Relaxed structures: Ta2O4S

In Ta2O4S at 6 GPa, every S atom was replaced by Se or Te. Each began in the structure of Ta2O4S, and the atoms and the lattice relaxed at 6 GPa within its symmetry.

Ta2O4S (C2/m), at 6 GPa, relaxed in PBEsol (VASP):
{"group": "C2/m", "cell": {"a": 8.361, "b": 7.368, "c": 5.75, "beta": 128.13}, "sites": [["O", "2a", 0, 0, 0], ["O", "2c", 0, 0, 0.5], ["O", "4f", 0.25, 0.25, 0.5], ["S", "2d", 0, 0.5, 0.5], ["Ta", "4i", 0.1845, 0, 0.4072]]}

Ta2O4Se (C2/m), at 6 GPa, relaxed in PBEsol (VASP):
{"group": "C2/m", "cell": {"a": 8.674, "b": 7.368, "c": 5.635, "beta": 128.37}, "sites": [["O", "2a", 0, 0, 0], ["O", "2c", 0, 0, 0.5], ["O", "4f", 0.25, 0.25, 0.5], ["Se", "2d", 0, 0.5, 0.5], ["Ta", "4i", 0.1823, 0, 0.4152]]}

Ta2O4Te (C2/m), at 6 GPa, relaxed in PBEsol (VASP):
{"group": "C2/m", "cell": {"a": 6.956, "b": 7.122, "c": 4.788, "beta": 106.65}, "sites": [["O", "2a", 0, 0, 0], ["O", "2c", 0, 0, 0.5], ["O", "4e", 0.25, 0.25, 0], ["Ta", "4i", 0.2136, 0, 0.8478], ["Te", "2d", 0, 0.5, 0.5]]}
